Tetragonal Pb3O2Se from first principles

This crystal was built from Ba3O2S (I4/mmm; itself made from BaO by substitution) by replacing S by Se, then replacing Ba by Pb.

How was it computed?
Structure relaxed by PBEsol in the program GPAW. Relaxed separately: the machine-learned potential MACE-MPA-0.

Computing times, on virtual CPUs of a shared server
Method | k-points | One run
PBEsol (GPAW) | 6×6×6 | 4 min on 4 CPUs
r2SCAN (VASP) | 6×6×6 | not given
MACE-MPA-0 | n/a | under 1 s on 1 CPU
One run is the wall time to compute the 6-atom cell from scratch, at fixed geometry with those k-points, plus any analysis of its bands, orbitals and charges, which differs between methods.

A machine-learned potential finds that this structure, once disturbed, distorts and gains at least 220 meV per atom.

Where are the atoms?
The crystal is tetragonal (I4/mmm). Its primitive cell in JSON:
{"lattice_angstrom": [[0.0, -3.9814, 0.0], [-3.9814, 0.0, 0.0], [1.9907, -1.9907, -8.1569]], "species": ["O", "O", "Se", "Pb", "Pb", "Pb"], "fractional": [[0.8285, 0.1715, 0.3429], [0.1715, 0.8285, 0.6571], [0.5, 0.5, 0.0], [0.6829, 0.3171, 0.6343], [0.0, 0.0, 0.0], [0.3171, 0.6829, 0.3657]]}

What does the calculation predict?
Property | Method and value
Formation energy (eV/atom) | PBEsol gives −0.593, MACE-MPA-0 gives −0.735
Volume per atom (Å³) | PBEsol gives 21.55, MACE-MPA-0 gives 22.72
Highest TO phonon at Γ (cm⁻¹) | MACE-MPA-0 gives 264

It has no band gap in PBEsol.

What is known of its stability?
At 0 K, PBEsol in the program VASP finds it unstable, with imaginary vibration at the zone centre (down to 181i cm⁻¹).